Relaxed structures: SrSi2

One point defect at a time was put into SrSi2: Si vacancy (site 1 of 2); Sr vacancy; H interstitial. The perfect cell has 24 atoms. Its lattice was held, and the atoms relaxed.

SrSi2 (R-3m), relaxed in r2SCAN:
{"group": "R-3m", "cell": {"a": 3.955, "c": 32.117}, "sites": [["Si", "6c", 0, 0, 0.1811], ["Si", "6c", 0, 0, 0.3451], ["Sr", "6c", 0, 0, 0.0795]]}

A neutral Si vacancy (site 1 of 2) in SrSi2 (R-3m), 24-atom cell, relaxed in r2SCAN:
{"group": "R3m", "cell": {"a": 7.909, "c": 32.117}, "sites": [["Si", "3a", 0, 0, 0.1818], ["Si", "3a", 0, 0, 0.3437], ["Si", "3a", 0, 0, 0.6562], ["Si", "9b", 0.001, 0.5005, 0.3463], ["Si", "9b", 0.003, 0.5015, 0.8171], ["Si", "9b", 0.0047, 0.5023, 0.6551], ["Si", "9b", 0.0362, 0.5181, 0.1821], ["Sr", "3a", 0, 0, 0.0791], ["Sr", "3a", 0, 0, 0.9143], ["Sr", "9b", 0.006, 0.503, 0.0794], ["Sr", "9b", 0.1669, 0.3338, 0.2556]]}

A neutral Si vacancy (site 1 of 2) in SrSi2 (R-3m), 24-atom cell, relaxed in PBEsol:
{"group": "R3m", "cell": {"a": 7.862, "c": 31.577}, "sites": [["Si", "3a", 0, 0, 0.1826], ["Si", "3a", 0, 0, 0.3435], ["Si", "3a", 0, 0, 0.6564], ["Si", "9b", 0.001, 0.5005, 0.3462], ["Si", "9b", 0.0053, 0.5027, 0.655], ["Si", "9b", 0.0057, 0.5029, 0.8162], ["Si", "9b", 0.046, 0.523, 0.1829], ["Sr", "3a", 0, 0, 0.0783], ["Sr", "3a", 0, 0, 0.9141], ["Sr", "9b", 0.0051, 0.5026, 0.079], ["Sr", "9b", 0.1668, 0.3337, 0.2563]]}

A neutral Sr vacancy in SrSi2 (R-3m), 24-atom cell, relaxed in r2SCAN:
{"group": "R3m", "cell": {"a": 7.909, "c": 32.117}, "sites": [["Si", "3a", 0, 0, 0.1799], ["Si", "3a", 0, 0, 0.3461], ["Si", "3a", 0, 0, 0.6551], ["Si", "3a", 0, 0, 0.8226], ["Si", "9b", 0.0014, 0.5007, 0.1808], ["Si", "9b", 0.0016, 0.5008, 0.6541], ["Si", "9b", 0.1672, 0.3345, 0.6788], ["Si", "9b", 0.1676, 0.3352, 0.152], ["Sr", "3a", 0, 0, 0.0796], ["Sr", "9b", 0.1668, 0.3336, 0.253], ["Sr", "9b", 0.1677, 0.3353, 0.4133]]}

A neutral Sr vacancy in SrSi2 (R-3m), 24-atom cell, relaxed in PBEsol:
{"group": "R3m", "cell": {"a": 7.862, "c": 31.577}, "sites": [["Si", "3a", 0, 0, 0.1804], ["Si", "3a", 0, 0, 0.3454], ["Si", "3a", 0, 0, 0.6554], ["Si", "3a", 0, 0, 0.8223], ["Si", "9b", 0.0015, 0.5007, 0.1813], ["Si", "9b", 0.0026, 0.5013, 0.6538], ["Si", "9b", 0.1673, 0.3347, 0.6788], ["Si", "9b", 0.1677, 0.3353, 0.1518], ["Sr", "3a", 0, 0, 0.0795], ["Sr", "9b", 0.1668, 0.3336, 0.2536], ["Sr", "9b", 0.1676, 0.3351, 0.4127]]}

A neutral H interstitial in SrSi2 (R-3m), 24-atom cell, relaxed in r2SCAN:
{"group": "R3m", "cell": {"a": 7.909, "c": 32.117}, "sites": [["H", "3a", 0, 0, 0.2766], ["Si", "3a", 0, 0, 0.1561], ["Si", "3a", 0, 0, 0.3265], ["Si", "3a", 0, 0, 0.6829], ["Si", "3a", 0, 0, 0.846], ["Si", "9b", 0.0011, 0.5005, 0.8466], ["Si", "9b", 0.0029, 0.5015, 0.3196], ["Si", "9b", 0.004, 0.502, 0.6823], ["Si", "9b", 0.1669, 0.3337, 0.4905], ["Sr", "3a", 0, 0, 0.4261], ["Sr", "3a", 0, 0, 0.5799], ["Sr", "9b", 0.0015, 0.5008, 0.4225], ["Sr", "9b", 0.0047, 0.5023, 0.5799]]}

A neutral H interstitial in SrSi2 (R-3m), 24-atom cell, relaxed in PBEsol:
{"group": "R3m", "cell": {"a": 7.862, "c": 31.577}, "sites": [["H", "3a", 0, 0, 0.2748], ["Si", "3a", 0, 0, 0.1562], ["Si", "3a", 0, 0, 0.3261], ["Si", "3a", 0, 0, 0.6834], ["Si", "3a", 0, 0, 0.8459], ["Si", "9b", 0.0012, 0.5006, 0.8467], ["Si", "9b", 0.0032, 0.5016, 0.3193], ["Si", "9b", 0.0049, 0.5025, 0.6828], ["Si", "9b", 0.1667, 0.3334, 0.4906], ["Sr", "3a", 0, 0, 0.426], ["Sr", "3a", 0, 0, 0.5796], ["Sr", "9b", 0.0015, 0.5008, 0.423], ["Sr", "9b", 0.0046, 0.5023, 0.5797]]}
